Relaxed structures from a DFT study of interstitial Ti in MgO (Fm-3m)

They can include metastable forms and reference structures, such as a clean host or a free molecule. Learned potentials proposed many of the starting structures, and made any amorphous part.

A periodic cell (Mg39O39Ti, charge +3, net moment 1 μB), relaxed in DD-RSH-CAM:
79
Lattice="-6.306 4.204 6.306 -6.306 -6.306 4.204 6.306 4.204 6.306" pbc="T T T"
O -2.041 -2.084 2.123
Mg -2.058 -0.024 2.131
O 0.052 -0.001 2.131
Mg -2.064 -2.084 4.226
Mg -4.142 -0.032 4.239
O -2.058 -0.02 4.242
Mg 0.036 -0.024 4.243
O -4.182 2.016 4.229
Mg -2.067 2.026 4.213
O -4.176 -2.089 4.255
O 0.022 2.084 4.266
Mg 2.136 2.08 4.251
Mg -4.448 -3.956 4.538
O -6.269 -2.123 6.348
O -2.077 -2.132 6.319
Mg -6.197 -0.03 6.28
O -4.144 -0.011 6.341
Mg -2.059 -0.048 6.34
O 0.034 -0.044 6.336
Mg -4.201 2.037 6.349
Mg 0.125 1.986 6.348
O -6.264 2.084 6.337
O 2.154 2.075 6.337
Mg -6.309 4.183 6.344
O -4.113 4.175 6.349
Mg 2.174 4.172 6.327
O 4.243 4.188 6.335
Mg -6.336 -4.23 6.413
O -4.179 -4.21 6.401
Mg -4.153 -2.06 6.407
O -2.048 2.08 6.36
O 0.042 4.163 6.359
Ti -1.86 3.981 6.54
Mg -8.053 0.257 8.168
Mg -6.216 -2.132 8.411
Mg -2.075 -2.117 8.44
O -6.197 -0.009 8.426
O -2.062 -0.032 8.441
Mg 0.006 -0.026 8.435
O -4.141 2.102 8.436
O 0.027 2.083 8.444
Mg 2.137 2.1 8.43
Mg -6.195 2.155 8.444
O -2.047 4.171 8.441
O 2.152 4.165 8.432
O -8.351 -2.142 8.499
O -4.165 -2.12 8.455
Mg -4.144 -0.016 8.453
Mg -2.065 1.993 8.525
Mg -4.196 4.192 8.496
Mg 0.124 4.171 8.518
Mg -9.489 -1.005 9.414
O -8.353 -0.078 10.545
Mg -6.215 0.015 10.541
O -4.165 -0.036 10.536
O -6.279 2.073 10.522
Mg -4.165 2.078 10.54
Mg -0.025 2.128 10.545
O -4.164 4.178 10.544
O 0.031 4.175 10.543
Mg -0.034 6.219 10.544
O -2.075 6.273 10.532
Mg -2.075 -0.037 10.557
O -0.01 -0.013 10.566
O -2.075 2.081 10.553
Mg -2.084 4.179 10.563
Mg -4.158 -0.093 12.576
O -6.271 -0.036 12.637
Mg -6.329 2.081 12.576
O -4.177 2.053 12.605
Mg -2.063 2.067 12.618
Mg -4.167 4.172 12.614
O -2.042 4.184 12.611
Mg -2.072 6.346 12.585
Mg -8.367 0.019 12.687
O -2.08 -0.019 12.664
Mg -4.453 1.772 14.471
O -6.317 2.053 14.735
O -4.227 4.228 14.695

A periodic cell (Mg39O39Ti, charge +2), relaxed in DD-RSH-CAM:
79
Lattice="-6.306 4.204 6.306 -6.306 -6.306 4.204 6.306 4.204 6.306" pbc="T T T"
Mg -2.014 -0.056 2.026
O -2.115 -2.09 2.132
O 0.03 -0.022 2.116
Ti -3.15 2.086 3.155
Mg -4.204 -4.223 4.189
O -4.181 -2.085 4.198
Mg -2.121 -2.113 4.201
Mg 0.079 -0.035 4.191
O -2.139 0.209 4.166
Mg 2.166 2.086 4.209
Mg -4.295 -0.053 4.288
O 0.204 2.086 4.251
O -4.466 2.089 4.441
Mg -1.568 2.086 4.718
Mg -6.201 -4.222 6.263
O -4.182 -4.217 6.291
O -6.271 -2.109 6.295
Mg -4.194 -2.111 6.306
O -2.125 -2.077 6.272
Mg -6.327 -0.001 6.305
O -4.211 -0.01 6.325
O 0.022 -0.005 6.296
Mg -6.307 4.189 6.303
O -4.209 4.188 6.321
O -0.002 4.187 6.303
O 4.206 4.191 6.286
Mg -2.121 -0.014 6.368
O -6.375 2.087 6.359
Mg -4.255 2.094 6.39
O 2.158 2.115 6.371
Mg -2.142 4.186 6.369
O -2.049 2.089 6.488
Mg 0.179 2.102 6.473
O -8.454 -2.351 8.352
Mg -6.229 -2.114 8.366
O -4.177 -2.114 8.387
Mg -2.105 -2.109 8.403
Mg -8.451 -0.015 8.361
O -6.379 -0.048 8.361
Mg -4.21 -0.016 8.358
O -2.083 -0.013 8.402
Mg 0.01 -0.017 8.408
Mg -6.318 2.089 8.403
O -4.226 2.086 8.409
O 0.072 2.119 8.45
Mg -4.203 4.181 8.408
O -2.13 4.187 8.424
Mg -0.078 4.187 8.444
Mg -2.099 2.088 8.453
Mg 2.144 2.088 8.451
O 2.146 4.422 8.459
Mg -6.483 -0.03 10.341
O -4.262 -0.017 10.324
Mg -4.166 -2.114 10.443
O -8.464 -0.043 10.44
Mg -2.053 -0.021 10.42
Mg -4.189 2.087 10.443
O 0.067 -0.015 10.451
O -6.332 2.079 10.514
O -2.098 2.083 10.485
Mg 0.018 2.073 10.506
O -4.183 4.149 10.538
Mg -2.114 4.183 10.504
O -0.037 4.182 10.515
O -2.126 6.29 10.519
Mg -0.108 6.295 10.547
Mg -4.736 -0.012 12.098
O -1.845 -0.014 12.367
Mg -2.013 2.125 12.522
Mg -8.473 -0.015 12.601
O -6.511 -0.014 12.558
O -4.17 1.868 12.644
Mg -6.387 2.109 12.618
Mg -4.186 4.182 12.61
O -2.127 4.157 12.614
Mg -2.103 6.295 12.622
O -6.339 2.095 14.694
O -4.193 4.162 14.679
Mg -4.295 2.128 14.784

A periodic cell (Mg39O39Ti, charge +1, net moment 3 μB), relaxed in DD-RSH-CAM:
79
Lattice="-6.306 4.204 6.306 -6.306 -6.306 4.204 6.306 4.204 6.306" pbc="T T T"
O -2.041 -2.168 2.144
Mg -1.927 -0.178 2.103
O 0.06 -0.067 2.143
Mg -4.2 -4.224 4.205
O -4.186 -2.156 4.244
Mg -2.104 -2.154 4.234
O -2.047 -0.057 4.238
Mg 0.045 -0.001 4.233
O 0.057 2.083 4.24
Mg 2.13 2.09 4.229
Mg -4.223 -0.17 4.358
O -4.25 2.148 4.426
Mg -1.928 2.115 4.356
O -8.166 -4.166 6.267
Mg -6.229 -4.214 6.305
O -4.186 -4.217 6.32
O -6.266 -2.099 6.31
Mg -4.198 -2.142 6.349
O -2.141 -2.091 6.33
Mg -6.306 -0.013 6.316
O -4.194 -0.029 6.349
Mg -2.123 0.023 6.341
O -0.014 0.031 6.324
O -6.315 2.089 6.341
O -2.069 2.092 6.344
O 2.128 2.067 6.311
Mg -6.282 4.19 6.313
O -4.2 4.214 6.33
Mg -2.132 4.17 6.329
O -0.014 4.177 6.296
Mg 2.107 4.17 6.32
Mg -4.21 2.106 6.361
Mg 0.048 2.094 6.353
O 4.222 4.181 6.354
O -8.393 -2.137 8.414
Mg -6.275 -2.141 8.379
O -4.193 -2.137 8.426
Mg -8.438 -0.036 8.366
O -6.319 -0.038 8.376
Mg -4.18 -0.036 8.388
O -2.08 -0.018 8.418
Mg -6.259 2.041 8.401
Mg 2.111 2.027 8.426
O -4.177 2.106 8.383
Mg -2.051 2.085 8.4
O 0.002 2.07 8.429
O 2.063 3.965 8.376
Mg -4.181 4.23 8.383
O -2.098 4.182 8.419
Mg 0.002 4.177 8.418
Mg -2.124 -2.117 8.465
Mg 0.01 0.012 8.452
Ti 2.654 5.758 8.949
Mg -6.501 -0.155 10.321
Mg -4.051 2.289 10.326
O -4.19 -0.02 10.359
O -8.444 -0.032 10.49
Mg -2.069 -0.012 10.517
O 0.035 -0.021 10.509
O -2.073 2.112 10.497
Mg 0.013 2.072 10.524
O -4.178 4.232 10.489
Mg -2.052 4.229 10.517
O 0.032 4.192 10.524
O -2.092 6.303 10.539
Mg 0.002 6.309 10.538
O -6.184 1.97 10.626
Mg -4.973 0.759 11.847
Mg -8.441 -0.019 12.637
O -6.469 -0.01 12.619
Mg -2.068 2.097 12.605
O -4.194 2.257 12.61
Mg -4.185 4.23 12.615
O -2.08 4.195 12.607
Mg -2.084 6.278 12.621
Mg -6.504 2.291 12.752
O -6.324 2.114 14.732
Mg -4.205 2.098 14.73
O -4.197 4.19 14.722

A periodic cell (Mg39O39Ti, net moment 2 μB), relaxed in DD-RSH-CAM:
79
Lattice="-6.306 4.204 6.306 -6.306 -6.306 4.204 6.306 4.204 6.306" pbc="T T T"
Mg -2.006 -0.094 2.021
O -2.079 -2.162 2.091
O 0.055 -0.036 2.077
Ti -3.545 1.433 3.494
O -1.992 -0.093 4.124
Mg -4.204 -4.236 4.201
O -4.223 -2.25 4.232
Mg -2.083 -2.122 4.179
Mg 0.03 -0.018 4.172
O 0.154 2.121 4.224
Mg 2.152 2.078 4.211
Mg -4.487 -0.428 4.474
O -4.555 2.449 4.52
Mg -1.671 2.361 4.466
Mg -2.117 0.026 6.242
Mg -6.271 -4.252 6.28
O -4.182 -4.222 6.319
O -6.29 -2.138 6.306
O -2.126 -2.092 6.283
Mg -6.377 -0.006 6.346
O -0.003 0.029 6.28
O 2.138 2.06 6.297
O 0.036 4.203 6.303
Mg 2.144 4.173 6.302
O 4.224 4.172 6.264
Mg -4.186 -2.203 6.381
O -4.241 -0.089 6.378
O -6.374 2.076 6.356
Mg -4.217 2.12 6.366
O -2.001 2.141 6.379
Mg 0.107 2.097 6.393
O 2.188 4.062 8.326
O -4.165 -2.122 8.419
Mg -2.098 -2.079 8.396
O -8.308 -2.032 8.433
Mg -6.198 -2.039 8.396
Mg -8.412 -0.006 8.383
O -6.299 -0.002 8.391
Mg -4.175 0 8.384
O -2.101 0.014 8.384
Mg -0.017 -0.002 8.392
Mg -6.298 2.086 8.391
O -4.183 2.112 8.376
Mg -2.068 2.099 8.405
O 0.034 2.084 8.433
Mg 2.143 2.056 8.407
Mg -4.185 4.221 8.389
O -2.078 4.201 8.42
Mg 0.063 4.207 8.427
Mg -6.393 -0.016 10.408
O -4.221 0.008 10.374
Mg -4.187 2.181 10.397
Mg -2.09 -0.051 10.49
O -8.416 0 10.487
O 0.009 -0.033 10.481
Mg -0.085 1.987 10.51
O -6.273 2.072 10.486
O -2.125 2.057 10.497
O -0.088 4.1 10.543
O -4.184 4.205 10.47
Mg -2.107 4.171 10.505
O -2.101 6.292 10.497
Mg -0.094 6.321 10.51
Mg -8.402 -2.06 10.567
O -10.483 -2.043 10.56
Mg -4.535 0.325 12.18
O -1.973 -0.088 12.525
O -6.413 0.036 12.517
O -4.246 2.2 12.512
Mg -8.418 -0.006 12.594
Mg -2.111 2.028 12.619
Mg -6.386 2.185 12.604
Mg -4.195 4.204 12.578
O -2.117 4.171 12.602
Mg -2.102 6.28 12.607
O -6.377 2.173 14.674
Mg -4.218 2.188 14.706
O -4.201 4.193 14.689
Mg -6.283 2.079 16.777

A periodic cell (Mg39O39Ti, charge +1, net moment 1 μB), relaxed in DD-RSH-CAM:
79
Lattice="-6.306 4.204 6.306 -6.306 -6.306 4.204 6.306 4.204 6.306" pbc="T T T"
O -2.041 -2.172 2.137
Mg -1.928 -0.178 2.116
O 0.061 -0.064 2.13
Mg -4.202 -4.223 4.205
O -4.184 -2.176 4.242
Mg -2.066 -2.179 4.243
Mg 0.075 -0.037 4.238
O 0.082 2.079 4.235
Mg 2.131 2.091 4.226
O -1.934 -0.166 4.29
Mg -4.178 -0.237 4.37
Mg -1.852 2.061 4.378
O -4.392 2.274 4.395
Mg -6.246 -4.232 6.298
O -4.192 -4.22 6.315
O -6.288 -2.125 6.304
O -2.143 -2.107 6.346
Mg -6.314 -0.015 6.303
O -4.195 -0.025 6.33
Mg -2.104 0.004 6.341
O 0.004 0.044 6.343
O -6.327 2.088 6.341
Mg -4.226 2.118 6.34
O -2.074 2.09 6.333
O 2.133 2.088 6.328
Mg -6.293 4.193 6.304
Mg -2.132 4.17 6.318
O 0.002 4.178 6.303
Mg 2.128 4.197 6.316
O 4.224 4.176 6.337
Mg -4.198 -2.161 6.353
Mg 0.068 2.103 6.366
O -8.393 -2.161 8.401
Mg -6.271 -2.138 8.374
O -4.194 -2.134 8.414
Mg -8.432 -0.035 8.363
O -6.321 -0.045 8.362
Mg -4.181 -0.026 8.368
O -2.085 -0.001 8.408
Mg -6.26 2.04 8.396
Mg 2.132 2.049 8.431
O -4.178 2.111 8.367
Mg -2.054 2.091 8.392
O 0.024 2.101 8.432
O 2.172 4.045 8.411
Mg -4.186 4.229 8.376
O -2.101 4.179 8.414
Mg 0.003 4.207 8.421
Mg -2.126 -2.11 8.456
Mg 0.003 0.023 8.451
Ti 2.638 5.797 9.14
Mg -6.487 -0.149 10.318
O -4.19 -0.02 10.326
Mg -4.064 2.277 10.321
O -10.51 -2.08 10.53
O -8.44 -0.043 10.477
Mg -2.095 -0.026 10.507
O 0.017 -0.014 10.516
O -2.082 2.101 10.502
Mg -0.001 2.069 10.523
O -4.171 4.232 10.483
Mg -2.059 4.219 10.515
O 0.044 4.187 10.515
O -2.107 6.294 10.538
Mg -0.062 6.328 10.532
O -6.164 1.951 10.611
Mg -4.945 0.73 11.854
O -1.932 -0.066 12.586
Mg -8.452 -0.022 12.629
O -6.502 0.003 12.602
Mg -2.098 2.091 12.607
O -4.215 2.29 12.598
Mg -4.187 4.245 12.616
O -2.085 4.193 12.604
Mg -2.086 6.282 12.622
Mg -6.489 2.285 12.746
O -6.353 2.145 14.735
Mg -4.23 2.157 14.726
O -4.195 4.207 14.726

A periodic cell (Mg39O39Ti, charge +3, net moment 1 μB), relaxed in HSE06:
79
Lattice="-6.306 4.204 6.306 -6.306 -6.306 4.204 6.306 4.204 6.306" pbc="T T T"
Mg -2.127 -0.115 1.984
O -2.113 -2.143 2.071
O -0.051 -0.026 2.091
Ti -2.349 1.852 3.951
Mg -4.292 -4.181 4.168
Mg -2.104 -2.156 4.169
O -4.219 -2.132 4.165
Mg -4.314 -0.106 4.162
Mg 0.013 -0.082 4.18
O -2.138 -0.039 4.166
O -4.239 2.055 4.154
O -0.058 2.057 4.157
Mg 2.117 2.066 4.175
Mg -1.021 3.181 5.274
Mg -6.289 -4.249 6.233
O -6.316 -2.131 6.211
Mg -4.16 -2.134 6.215
Mg -6.336 0.032 6.209
O -2.144 2.061 6.233
O -4.224 -4.232 6.278
O -2.113 -2.123 6.262
Mg -2.126 -0.07 6.319
O -0.012 -0.088 6.285
O -4.224 -0.023 6.257
O -6.329 2.078 6.26
Mg -4.276 2.074 6.312
O 2.127 2.054 6.285
O -4.293 4.186 6.284
Mg 2.111 4.177 6.267
Mg 0.25 1.783 6.539
Mg -6.053 -1.865 8.079
O -8.452 -2.175 8.352
O -4.179 -2.123 8.35
Mg -2.112 -2.131 8.383
Mg -0.037 -0.093 8.434
Mg -8.433 -0.006 8.362
O -6.32 0.011 8.352
Mg -4.17 0.032 8.373
O -2.113 -0.014 8.37
Mg -6.329 2.077 8.374
O -4.215 2.091 8.372
Mg -2.123 2.08 8.41
O -0.01 2.059 8.415
Mg 2.141 2.071 8.42
Mg -4.295 4.174 8.449
O -2.148 4.181 8.421
Mg -0.027 4.185 8.396
O 2.086 4.173 8.379
Mg -2.131 -0.03 10.445
O -6.281 -2.09 10.517
O -2.125 -2.127 10.469
O -8.452 0.003 10.478
Mg -6.33 -0.001 10.467
O -4.226 -0.03 10.452
O -0.045 -0.033 10.489
O -6.33 2.069 10.474
Mg -4.227 2.067 10.476
O -2.134 2.066 10.478
Mg -0.047 2.07 10.469
O -4.235 4.177 10.503
Mg -2.13 4.178 10.481
O -0.034 4.185 10.463
O -2.128 6.28 10.486
Mg -0.064 6.288 10.469
Mg -8.73 -1.87 10.753
Mg -4.315 -0.041 12.483
Mg -2.124 2.098 12.527
Mg -8.422 0.022 12.64
O -6.344 -0.028 12.574
O -2.137 -0.049 12.571
O -4.213 2.037 12.585
Mg -6.325 2.059 12.58
Mg -4.164 4.102 12.58
O -2.108 4.159 12.582
Mg -2.112 6.267 12.567
Mg -0.044 8.368 12.585
O -6.33 2.057 14.684
Mg -4.277 2.103 14.675
O -4.23 4.171 14.684

A periodic cell (Mg39O39Ti, charge +3, net moment 1 μB), relaxed in DD-RSH-CAM:
79
Lattice="-6.306 4.204 6.306 -6.306 -6.306 4.204 6.306 4.204 6.306" pbc="T T T"
Mg -2.126 -0.114 1.984
O -2.115 -2.142 2.07
O -0.049 -0.026 2.091
Ti -2.326 1.873 3.972
Mg -4.297 -4.175 4.163
Mg -2.104 -2.156 4.168
O -4.219 -2.131 4.164
Mg -4.313 -0.105 4.161
Mg 0.006 -0.088 4.181
O -2.142 -0.034 4.16
O -4.231 2.054 4.155
O -0.074 2.062 4.164
Mg 2.117 2.068 4.174
Mg -1.002 3.2 5.293
Mg -6.295 -4.245 6.229
O -6.315 -2.124 6.205
Mg -4.157 -2.136 6.21
Mg -6.338 0.039 6.201
O -2.137 2.069 6.22
O -4.232 -4.235 6.277
O -2.115 -2.123 6.263
Mg -2.127 -0.074 6.314
O -0.01 -0.096 6.288
O -4.223 -0.023 6.259
O 2.123 2.048 6.284
O -6.331 2.079 6.259
Mg -4.28 2.073 6.312
O -4.3 4.187 6.286
Mg 2.108 4.18 6.27
O 4.178 4.174 6.265
Mg 0.256 1.763 6.546
Mg -6.047 -1.858 8.061
O -4.183 -2.121 8.348
O -6.317 0.009 8.347
O -8.444 -2.188 8.36
Mg -2.117 -2.133 8.385
Mg -0.035 -0.102 8.44
Mg -8.43 -0.002 8.364
Mg -4.165 0.035 8.377
O -2.111 -0.014 8.366
Mg -6.332 2.073 8.373
O -4.216 2.09 8.37
Mg -2.125 2.081 8.415
O -0.013 2.052 8.413
Mg 2.142 2.07 8.423
O -2.15 4.184 8.418
Mg -0.022 4.185 8.396
O 2.089 4.171 8.38
Mg -4.299 4.17 8.451
Mg -2.132 -0.033 10.449
O -6.271 -2.077 10.53
O -8.455 0.002 10.481
Mg -6.329 -0.001 10.468
O -4.223 -0.027 10.458
O -0.046 -0.035 10.488
O -6.329 2.068 10.472
Mg -4.225 2.065 10.475
O -2.132 2.065 10.478
Mg -0.047 2.069 10.467
O -4.242 4.177 10.498
Mg -2.133 4.177 10.477
O -0.036 4.183 10.46
O -2.129 6.279 10.484
Mg -0.059 6.287 10.469
Mg -8.749 -1.861 10.758
Mg -4.313 -0.04 12.489
Mg -2.123 2.094 12.524
O -2.14 -0.052 12.577
Mg -8.424 0.028 12.642
O -6.344 -0.027 12.577
O -4.21 2.041 12.585
Mg -6.326 2.057 12.579
Mg -4.159 4.097 12.576
O -2.109 4.154 12.582
Mg -2.116 6.264 12.565
Mg -0.046 8.365 12.585
O -6.332 2.055 14.685
Mg -4.28 2.1 14.674
O -4.224 4.165 14.681
